Computed properties of Li2CdSiS2Se2 (Pm)

This crystal was modelled from Cu2CdSiS2Se2 (Fmm2) by replacing Cu by Li, then rearranging the S and Se atoms into a pattern of space group Pm.

How was it computed?
VASP relaxed the cell in r2SCAN, with PBE PAW potentials (Li_sv, Si, S, Se, Cd), a 520 eV cutoff, Gaussian smearing of 0.02 eV. That geometry also served for the hybrid HSE06 (VASP).

Computing times, on virtual CPUs of a shared Intel Xeon server
Method | k-points | One run
r2SCAN (VASP) | 4×4×4 | not given
MS2 (GPAW) | 4×4×4 | 6.4 min on 8 CPUs
HSE06 (VASP) | 2×2×2 | not given
DD-RSH-CAM (VASP) | 2×2×2 | not given
One run is the wall time to compute the 16-atom cell from scratch, at fixed geometry with those k-points, plus any analysis of its bands, orbitals and charges, which differs between methods. One run of DD-RSH-CAM (VASP) leaves out the run for its permittivity.

The formation energy's elemental references include the S8 molecule. Optical values are for the mean permittivity over polarisations, from direct transitions, broadened by 0.1 eV or more, and lack excitons, local fields and phonons. They have a k-mesh of their own (6×6×6), which can leave them a few per cent off. For HSE06 they come from the transitions of r2SCAN, all moved by the difference between the direct gaps, which can jump by a few tenths of an eV where that gap changes its k-point or its bands. The onset of absorption is not the band gap. In tests on known crystals, it was typically 23% too low in PBEsol and 8% too low in r2SCAN, but 9% too high with the hybrid HSE06.

Where are the atoms?
data_Li2CdSiS2Se2
_symmetry_space_group_name_H-M 'Pm'
_symmetry_Int_Tables_number 6
_cell_length_a 6.873
_cell_length_b 7.94
_cell_length_c 6.88
_cell_angle_alpha 90
_cell_angle_beta 109.45
_cell_angle_gamma 90
loop_
_atom_site_label
_atom_site_fract_x
_atom_site_fract_y
_atom_site_fract_z
Si1 0.2424 0.5 0.7659
Si2 0.7347 0 0.2579
S1 0.1213 0.2847 0.8746
Se1 0.6114 0.2206 0.3923
Li1 0.7454 0.2535 0.7817
Li2 0.232 0.2536 0.2396
S2 0.5724 0.5 0.8624
Se2 0.0847 0 0.3533
Se3 0.1444 0.5 0.4151
S3 0.6404 0 0.929
Cd1 0.7343 0.5 0.2602
Cd2 0.2436 0 0.7629

What does the calculation predict?
Band gap (eV): r2SCAN gives 2.43, HSE06 gives 3.02
Formation energy (eV/atom): r2SCAN gives −1.051
Volume per atom (Å³): r2SCAN gives 22.13
Onset of strong absorption (10 per μm), in eV: r2SCAN gives 3.55, HSE06 gives 4.09

In r2SCAN the gap is direct in this ordered cell; the valence edge is mainly Se p.

What is known of its stability?
At 0 K, the machine-learned potential SevenNet-l3i5 finds no imaginary vibration in a supercell of 64 atoms. In r2SCAN another ordering, of space group Pc, lies 4 meV/atom lower.